Crystal record: Tb9CoNi4Ge8 (Immm)

The starting structure is that of Sc9Ni5Ge8 (Immm), with Sc replaced by Tb, and the Ni on one of its sites replaced by Co.

VASP relaxed the atoms and the lattice in PBE, with PBE PAW potentials (Co, Ni_pv, Ge_d, Tb_3), a 520 eV cutoff, Gaussian smearing of 0.1 eV and 6×6×6 k-points along the computed cell's own vectors. The spins are collinear and spin–orbit coupling is left out, so no moment has an orbital part. An atom's moment is the part within a sphere round it, so the atoms' moments needn't add up to the cell's. In a test, a search of spin orders like the one below ended with antiparallel spins for three in four known antiferromagnets, and with parallel ones for seven in eight ferromagnets.

Computing times, on virtual CPUs of a shared server
Method | k-points | Work | Runs | Total CPU time
PBE (VASP) | 6×6×6 | 1 cell of 22 atoms, relaxed | 4 | 24 h
A total includes any relaxation, mostly from another method's geometry, and further runs for band edges, spin states, other properties or references, whose cells and meshes can differ.

The 4f electrons of Tb are frozen in the core, as in Tb³⁺, so no computed moment includes theirs. By Hund's rules the free ion has 9 μB, from spin and orbit together, and a crystal's field can lower that. The PBE formation energy is against the pure elements, each relaxed by the same method, and has no fitted corrections. In a test on known compounds, such values lay typically 0.05 eV per atom from measured enthalpies, and over 0.18 in one case of ten. It doesn't show whether the crystal is stable against other compounds.

The crystal is orthorhombic, Immm (No. 71), with a = 4.201 Å, b = 9.153 Å, c = 22.706 Å. These and the sites are of the conventional cell, and the computed one has 22 atoms.

Element | Site | Position | Spin moment in PBE, without the 4f electrons of Tb (μB)
Co | 2b | 1/2, 0, 0 | 0.05
Ni | 8l | 0, 0.2675, 0.1889 | 0.00
Ge | 8l | 0, 0.3514, 0.2976 | 0.00
Ge | 4g | 0, 0.1594, 0 | 0.00
Ge | 4j | 0, 1/2, 0.1312 | 0.00
Tb | 8l | 0, 0.2108, 0.4144 | 0.00
Tb | 4i | 0, 0, 0.2771 | 0.00
Tb | 4i | 0, 0, 0.1172 | 0.00
Tb | 2d | 0, 1/2, 0 | 0.02

Property | Method and value
Net spin moment of the 22-atom cell, without the 4f electrons of Tb | PBE gives 0.09 μB
Formation energy | PBE gives −0.732 eV/atom
Volume | PBE gives 19.84 Å³ per atom

In PBE the state given has no atom with a moment of 0.1 μB or more, and no gap or one of under 0.1 eV. Its spins started with sizes of 2.5 μB on Co and 1.5 μB on Ni. The crystal was first relaxed from a start with parallel spins, and two other patterns of signs were then tried at that geometry. The first state is the one given. The nearest other had no atom with a moment of 0.1 μB or more, with a net moment of 0.16 μB for this cell, and lay within 1 meV per atom of Co or Ni of it, above or below. So small a difference leaves the true order open. The relaxation kept the symmetry of the atoms and their starting spins. Any distortions of under 0.02 Å were then averaged out.